Relaxed structures: Cd2Sn2PSb3

Biaxial strain was applied to Cd2Sn2PSb3 in the (001) plane. Positive strain is tensile. Indices refer to the conventional cell of the ordered crystal (C2). On the tetragonal axes of the simpler crystal in which Cd and Sn aren't told apart, (001) is of the type {101}. The atoms and the rest of the lattice relaxed, so that the only stress is the imposed one.

Cd2Sn2PSb3 (C2), relaxed in r2SCAN (VASP):
{"group": "C2", "cell": {"a": 14.048, "b": 6.436, "c": 6.375, "beta": 116.16}, "sites": [["Cd", "4c", 0.115, 0.9994, 0.8422], ["P", "2b", 0, 0.2404, 0.5], ["Sb", "2a", 0, 0.7259, 0], ["Sb", "4c", 0.2497, 0.7254, 0.757], ["Sn", "4c", 0.1207, 0.4633, 0.3848]]}

Cd2Sn2PSb3 (C2), relaxed in SOGGA (VASP):
{"group": "C2", "cell": {"a": 13.891, "b": 6.367, "c": 6.296, "beta": 115.96}, "sites": [["Cd", "4c", 0.1141, 0.0001, 0.8391], ["P", "2b", 0, 0.2392, 0.5], ["Sb", "2a", 0, 0.7292, 0], ["Sb", "4c", 0.2495, 0.7236, 0.7614], ["Sn", "4c", 0.1212, 0.4634, 0.384]]}

Cd2Sn2PSb3 (C2), -2.4% biaxial strain in the (001) plane, relaxed in r2SCAN (VASP):
{"group": "C2", "cell": {"a": 13.711, "b": 6.281, "c": 6.502, "beta": 115.79}, "sites": [["Cd", "4c", 0.116, 0.0022, 0.8395], ["P", "2b", 0, 0.2389, 0.5], ["Sb", "2a", 0, 0.729, 0], ["Sb", "4c", 0.2498, 0.2191, 0.2441], ["Sn", "4c", 0.1201, 0.4661, 0.3813]]}

Cd2Sn2PSb3 (C2), -2.4% biaxial strain in the (001) plane, relaxed in PBEsol (VASP):
{"group": "C2", "cell": {"a": 13.625, "b": 6.237, "c": 6.456, "beta": 115.6}, "sites": [["Cd", "4c", 0.1156, 0.0025, 0.8359], ["P", "2b", 0, 0.2382, 0.5], ["Sb", "2a", 0, 0.7337, 0], ["Sb", "4c", 0.2497, 0.2163, 0.2402], ["Sn", "4c", 0.1205, 0.4666, 0.3796]]}

Cd2Sn2PSb3 (C2), -2.4% biaxial strain in the (001) plane, relaxed in SOGGA (VASP):
{"group": "C2", "cell": {"a": 13.558, "b": 6.214, "c": 6.43, "beta": 115.56}, "sites": [["Cd", "4c", 0.1154, 0.0026, 0.8329], ["P", "2b", 0, 0.2401, 0.5], ["Sb", "2a", 0, 0.7356, 0], ["Sb", "4c", 0.2495, 0.2139, 0.2393], ["Sn", "4c", 0.1206, 0.4669, 0.3781]]}

Cd2Sn2PSb3 (C2), -1.2% biaxial strain in the (001) plane, relaxed in r2SCAN (VASP):
{"group": "C2", "cell": {"a": 13.879, "b": 6.358, "c": 6.44, "beta": 116.01}, "sites": [["Cd", "4c", 0.1155, 0.0007, 0.8412], ["P", "2b", 0, 0.2394, 0.5], ["Sb", "2a", 0, 0.7272, 0], ["Sb", "4c", 0.2499, 0.7227, 0.7564], ["Sn", "4c", 0.1204, 0.4646, 0.3832]]}

Cd2Sn2PSb3 (C2), -1.2% biaxial strain in the (001) plane, relaxed in PBEsol (VASP):
{"group": "C2", "cell": {"a": 13.792, "b": 6.314, "c": 6.391, "beta": 115.83}, "sites": [["Cd", "4c", 0.1149, 0.0011, 0.8386], ["P", "2b", 0, 0.238, 0.5], ["Sb", "2a", 0, 0.7306, 0], ["Sb", "4c", 0.2499, 0.721, 0.7604], ["Sn", "4c", 0.1208, 0.4649, 0.3825]]}

Cd2Sn2PSb3 (C2), -1.2% biaxial strain in the (001) plane, relaxed in SOGGA (VASP):
{"group": "C2", "cell": {"a": 13.724, "b": 6.29, "c": 6.366, "beta": 115.81}, "sites": [["Cd", "4c", 0.1147, 0.0014, 0.8371], ["P", "2b", 0, 0.2388, 0.5], ["Sb", "2a", 0, 0.7316, 0], ["Sb", "4c", 0.2499, 0.7199, 0.7608], ["Sn", "4c", 0.1208, 0.4649, 0.3817]]}

Cd2Sn2PSb3 (C2), +1.2% biaxial strain in the (001) plane, relaxed in r2SCAN (VASP):
{"group": "C2", "cell": {"a": 14.216, "b": 6.513, "c": 6.313, "beta": 116.31}, "sites": [["Cd", "4c", 0.1147, 0.998, 0.8426], ["P", "2b", 0, 0.2417, 0.5], ["Sb", "2a", 0, 0.7252, 0], ["Sb", "4c", 0.2497, 0.7274, 0.7577], ["Sn", "4c", 0.1209, 0.4624, 0.3859]]}

Cd2Sn2PSb3 (C2), +1.2% biaxial strain in the (001) plane, relaxed in PBEsol (VASP):
{"group": "C2", "cell": {"a": 14.127, "b": 6.467, "c": 6.254, "beta": 116.13}, "sites": [["Cd", "4c", 0.1141, 0.9985, 0.8418], ["P", "2b", 0, 0.2392, 0.5], ["Sb", "2a", 0, 0.7276, 0], ["Sb", "4c", 0.2494, 0.7271, 0.7613], ["Sn", "4c", 0.1213, 0.4623, 0.3859]]}

Cd2Sn2PSb3 (C2), +1.2% biaxial strain in the (001) plane, relaxed in SOGGA (VASP):
{"group": "C2", "cell": {"a": 14.058, "b": 6.443, "c": 6.222, "beta": 116.08}, "sites": [["Cd", "4c", 0.1137, 0.9987, 0.8404], ["P", "2b", 0, 0.24, 0.5], ["Sb", "2a", 0, 0.7277, 0], ["Sb", "4c", 0.2494, 0.7266, 0.7622], ["Sn", "4c", 0.1215, 0.4622, 0.3858]]}

Cd2Sn2PSb3 (C2), +2.4% biaxial strain in the (001) plane, relaxed in r2SCAN (VASP):
{"group": "C2", "cell": {"a": 14.255, "b": 6.59, "c": 6.248, "beta": 115.33}, "sites": [["Cd", "4c", 0.1143, 0.0031, 0.3857], ["P", "2b", 0, 0.7571, 0.5], ["Sb", "2a", 0, 0.2755, 0], ["Sb", "4c", 0.2496, 0.2708, 0.7408], ["Sn", "4c", 0.1211, 0.5385, 0.8553]]}

Cd2Sn2PSb3 (C2), +2.4% biaxial strain in the (001) plane, relaxed in PBEsol (VASP):
{"group": "C2", "cell": {"a": 14.179, "b": 6.544, "c": 6.185, "beta": 115.27}, "sites": [["Cd", "4c", 0.1138, 0.0026, 0.3854], ["P", "2b", 0, 0.7594, 0.5], ["Sb", "2a", 0, 0.2731, 0], ["Sb", "4c", 0.2493, 0.2711, 0.7364], ["Sn", "4c", 0.1215, 0.5387, 0.8562]]}

Cd2Sn2PSb3 (C2), +2.4% biaxial strain in the (001) plane, relaxed in SOGGA (VASP):
{"group": "C2", "cell": {"a": 14.111, "b": 6.519, "c": 6.152, "beta": 115.26}, "sites": [["Cd", "4c", 0.1132, 0.0027, 0.3855], ["P", "2b", 0, 0.7587, 0.5], ["Sb", "2a", 0, 0.2732, 0], ["Sb", "4c", 0.2493, 0.2712, 0.7355], ["Sn", "4c", 0.1217, 0.5389, 0.8564]]}

Cd2Sn2PSb3 (C2), +2.4% biaxial strain in the (001) plane, other dimensions held, relaxed in r2SCAN (VASP):
{"group": "C2", "cell": {"a": 14.331, "b": 6.59, "c": 6.407, "beta": 116.29}, "sites": [["Cd", "4c", 0.1153, 0.0021, 0.3864], ["P", "2b", 0, 0.7584, 0.5], ["Sb", "2a", 0, 0.2757, 0], ["Sb", "4c", 0.2497, 0.2715, 0.7438], ["Sn", "4c", 0.1205, 0.538, 0.8549]]}

Cd2Sn2PSb3 (C2), +2.4% biaxial strain in the (001) plane, other dimensions held, relaxed in PBEsol (VASP):
{"group": "C2", "cell": {"a": 14.265, "b": 6.544, "c": 6.355, "beta": 116.31}, "sites": [["Cd", "4c", 0.115, 0.0019, 0.3874], ["P", "2b", 0, 0.7608, 0.5], ["Sb", "2a", 0, 0.2724, 0], ["Sb", "4c", 0.2496, 0.2722, 0.7402], ["Sn", "4c", 0.1207, 0.538, 0.8558]]}

Cd2Sn2PSb3 (C2), +2.4% biaxial strain in the (001) plane, other dimensions held, relaxed in SOGGA (VASP):
{"group": "C2", "cell": {"a": 14.205, "b": 6.519, "c": 6.326, "beta": 116.35}, "sites": [["Cd", "4c", 0.1145, 0.0016, 0.3868], ["P", "2b", 0, 0.7606, 0.5], ["Sb", "2a", 0, 0.2728, 0], ["Sb", "4c", 0.2495, 0.2722, 0.7394], ["Sn", "4c", 0.1209, 0.5382, 0.8557]]}
